Relaxed structures: WGeSi

One point defect at a time was put into WGeSi: Ge-on-Si antisite; Ge vacancy. The perfect cell has 27 atoms. Its lattice was held, and the atoms relaxed.

A neutral Ge-on-Si antisite in WGeSi (I4mm), 27-atom cell, relaxed in PBEsol (GPAW):
{"group": "I4mm", "cell": {"a": 9.769, "c": 8.016}, "sites": [["Ge", "2a", 0, 0, 0.3337], ["Ge", "2a", 0, 0, 0.6653], ["Ge", "8c", 0.1682, 0.1682, 0.8354], ["Ge", "8d", 0, 0.3336, 0.3341], ["Si", "8c", 0.1664, 0.1664, 0.1625], ["Si", "8d", 0, 0.3331, 0.6618], ["W", "2a", 0, 0, 0.0059], ["W", "8c", 0.1677, 0.1677, 0.5021], ["W", "8d", 0, 0.3334, 0.003]]}

A neutral Ge vacancy in WGeSi (I4mm), 27-atom cell, relaxed in PBEsol (GPAW):
{"group": "I4mm", "cell": {"a": 9.769, "c": 8.016}, "sites": [["Ge", "8c", 0.1657, 0.1657, 0.1653], ["Ge", "8d", 0, 0.3271, 0.6687], ["Si", "2a", 0, 0, 0.9681], ["Si", "8c", 0.1579, 0.1579, 0.502], ["Si", "8d", 0, 0.334, 0.9978], ["W", "2a", 0, 0, 0.3272], ["W", "8c", 0.172, 0.172, 0.8395], ["W", "8d", 0, 0.3353, 0.3359]]}
